Relaxed structures: Mg2GeSiN4

One point defect at a time was put into Mg2GeSiN4: Mg vacancy (site 1 of 2); H interstitial. The perfect cell has 32 atoms. Its lattice was held, and the atoms relaxed.

A neutral Mg vacancy (site 1 of 2) in Mg2GeSiN4 (Pc), 32-atom cell, spin-polarized, relaxed in PBEsol (VASP):
31
Lattice="5.0855 5.3866 -0.0068 -5.0855 5.3866 0.0068 5.0768 0 6.5347" pbc="T T T"
N 4.279 4.241 0.697
N -0.745 4.288 0.684
Si -2.483 4.395 0.829
Si 2.561 4.423 0.817
Mg -0.092 6.265 0.8
N -2.741 6.115 0.953
N 2.034 6.094 0.95
N 2.086 3.54 2.272
N 2.098 8.911 2.262
Mg 0.01 3.572 2.442
Ge 2.561 7.096 2.428
Ge 2.567 1.754 2.464
Mg 5.094 3.681 2.457
N -0.656 7.071 2.648
N 4.378 7.082 2.753
N 1.783 6.418 3.959
N 6.869 6.429 3.961
Mg 2.538 4.502 4.089
Si 0.051 6.331 4.063
Si 5.136 6.345 4.117
Mg 2.544 9.889 4.072
N -0.451 4.661 4.198
N 4.63 4.678 4.228
N 4.555 1.922 5.361
N 4.624 7.278 5.517
Ge 5.125 3.635 5.698
Mg 2.507 7.168 5.735
Ge 5.119 9.086 5.717
Mg 7.634 7.142 5.768
N 1.884 3.745 5.916
N 6.964 3.742 5.89

A neutral H interstitial in Mg2GeSiN4 (Pc), 32-atom cell, relaxed in PBEsol (VASP):
33
Lattice="5.0855 5.3866 -0.0068 -5.0855 5.3866 0.0068 5.0768 0 6.5347" pbc="T T T"
N -0.726 4.277 0.713
N 4.366 4.282 0.653
Mg 0.012 0.818 0.799
Si -2.469 4.37 0.847
Si 2.628 4.376 0.786
Mg 0.019 6.203 0.814
N 2.117 6.057 0.931
N -2.974 6.053 0.961
N 2.151 3.483 2.226
N 2.107 8.859 2.269
Ge 2.621 1.688 2.421
Mg 5.091 3.571 2.446
Ge 2.59 7.058 2.439
Mg 0.029 3.549 2.489
N -0.62 6.989 2.631
N 4.44 6.958 2.619
H 1.033 2.764 4.043
N 1.796 6.367 3.956
N 6.902 6.388 3.95
Mg 2.548 4.439 4.076
Si 0.051 6.31 4.089
Si 5.132 6.319 4.087
Mg 2.531 9.82 4.076
N -0.487 4.645 4.222
N 4.661 4.618 4.21
N 4.659 1.813 5.527
N 4.623 7.163 5.552
Ge 5.136 3.611 5.714
Mg 2.536 7.101 5.738
Mg 7.654 7.121 5.737
Ge 5.157 8.968 5.668
N 1.925 3.701 5.933
N 6.991 3.688 5.889
